Relaxed structures: Cu7Si

In Cu7Si, every Cu atom was replaced by Ag or Au. Each began in the structure of Cu7Si, and the atoms and the lattice relaxed within its symmetry.

Cu7Si (Fm-3m), relaxed in TM (VASP):
{"group": "Fm-3m", "cell": {"a": 7.139}, "sites": [["Cu", "4a", 0, 0, 0], ["Cu", "24d", 0, 0.25, 0.25], ["Si", "4b", 0, 0, 0.5]]}

Cu7Si (Fm-3m), relaxed in rSCAN (GPAW):
{"group": "Fm-3m", "cell": {"a": 7.191}, "sites": [["Cu", "4a", 0, 0, 0], ["Cu", "24d", 0, 0.25, 0.25], ["Si", "4b", 0, 0, 0.5]]}

Cu7Si (Fm-3m), relaxed in vdW-DF-cx (SIESTA):
{"group": "Fm-3m", "cell": {"a": 7.182}, "sites": [["Cu", "4a", 0, 0, 0], ["Cu", "24d", 0, 0.25, 0.25], ["Si", "4b", 0, 0, 0.5]]}

Ag7Si (Fm-3m), relaxed in PBEsol (our DFT code):
{"group": "Fm-3m", "cell": {"a": 8.059}, "sites": [["Ag", "4a", 0, 0, 0], ["Ag", "24d", 0, 0.25, 0.25], ["Si", "4b", 0, 0, 0.5]]}

Ag7Si (Fm-3m), relaxed in WC (GPAW):
{"group": "Fm-3m", "cell": {"a": 8.08}, "sites": [["Ag", "4a", 0, 0, 0], ["Ag", "24d", 0, 0.25, 0.25], ["Si", "4b", 0, 0, 0.5]]}

Ag7Si (Fm-3m), relaxed in TM (VASP):
{"group": "Fm-3m", "cell": {"a": 8.073}, "sites": [["Ag", "4a", 0, 0, 0], ["Ag", "24d", 0, 0.25, 0.25], ["Si", "4b", 0, 0, 0.5]]}

Ag7Si (Fm-3m), relaxed in HSE06 (our DFT code):
{"group": "Fm-3m", "cell": {"a": 8.204}, "sites": [["Ag", "4a", 0, 0, 0], ["Ag", "24d", 0, 0.25, 0.25], ["Si", "4b", 0, 0, 0.5]]}

Ag7Si (Fm-3m), relaxed in vdW-DF-cx (SIESTA):
{"group": "Fm-3m", "cell": {"a": 8.119}, "sites": [["Ag", "4a", 0, 0, 0], ["Ag", "24d", 0, 0.25, 0.25], ["Si", "4b", 0, 0, 0.5]]}

Au7Si (Fm-3m), unstable to distortion according to a learned potential, relaxed in r2SCAN (our DFT code):
{"group": "Fm-3m", "cell": {"a": 8.211}, "sites": [["Au", "4a", 0, 0, 0], ["Au", "24d", 0, 0.25, 0.25], ["Si", "4b", 0, 0, 0.5]]}

Au7Si (Fm-3m), unstable to distortion according to a learned potential, relaxed in PBEsol (our DFT code):
{"group": "Fm-3m", "cell": {"a": 8.136}, "sites": [["Au", "4a", 0, 0, 0], ["Au", "24d", 0, 0.25, 0.25], ["Si", "4b", 0, 0, 0.5]]}

Au7Si (Fm-3m), unstable to distortion according to a learned potential, relaxed in WC (GPAW):
{"group": "Fm-3m", "cell": {"a": 8.197}, "sites": [["Au", "4a", 0, 0, 0], ["Au", "24d", 0, 0.25, 0.25], ["Si", "4b", 0, 0, 0.5]]}

Au7Si (Fm-3m), unstable to distortion according to a learned potential, relaxed in TM (VASP):
{"group": "Fm-3m", "cell": {"a": 8.139}, "sites": [["Au", "4a", 0, 0, 0], ["Au", "24d", 0, 0.25, 0.25], ["Si", "4b", 0, 0, 0.5]]}

Au7Si (Fm-3m), unstable to distortion according to a learned potential, relaxed in rSCAN (GPAW):
{"group": "Fm-3m", "cell": {"a": 8.249}, "sites": [["Au", "4a", 0, 0, 0], ["Au", "24d", 0, 0.25, 0.25], ["Si", "4b", 0, 0, 0.5]]}

Au7Si (Fm-3m), unstable to distortion according to a learned potential, relaxed in HSE06 (our DFT code):
{"group": "Fm-3m", "cell": {"a": 8.215}, "sites": [["Au", "4a", 0, 0, 0], ["Au", "24d", 0, 0.25, 0.25], ["Si", "4b", 0, 0, 0.5]]}

Au7Si (Fm-3m), unstable to distortion according to a learned potential, relaxed in vdW-DF-cx (SIESTA):
{"group": "Fm-3m", "cell": {"a": 8.207}, "sites": [["Au", "4a", 0, 0, 0], ["Au", "24d", 0, 0.25, 0.25], ["Si", "4b", 0, 0, 0.5]]}
